Relaxed structures: SnAl2HfO6

In SnAl2HfO6 at 6 GPa, every Al atom was replaced by Sc or Ti. Each began in the structure of SnAl2HfO6, and the atoms and the lattice relaxed at 6 GPa within its symmetry.

SnSc2HfO6 (P4/mmm), at 6 GPa, relaxed in PBE (GPAW):
{"group": "P4/mmm", "cell": {"a": 3.878, "c": 8.161}, "sites": [["Hf", "1d", 0.5, 0.5, 0.5], ["O", "1a", 0, 0, 0], ["O", "1b", 0, 0, 0.5], ["O", "4i", 0, 0.5, 0.3093], ["Sc", "2g", 0, 0, 0.2572], ["Sn", "1c", 0.5, 0.5, 0]]}

SnTi2HfO6 (P4/mmm), at 6 GPa, relaxed in PBE (GPAW):
{"group": "P4/mmm", "cell": {"a": 3.678, "c": 8.308}, "sites": [["Hf", "1d", 0.5, 0.5, 0.5], ["O", "1a", 0, 0, 0], ["O", "1b", 0, 0, 0.5], ["O", "4i", 0, 0.5, 0.3194], ["Sn", "1c", 0.5, 0.5, 0], ["Ti", "2g", 0, 0, 0.2486]]}
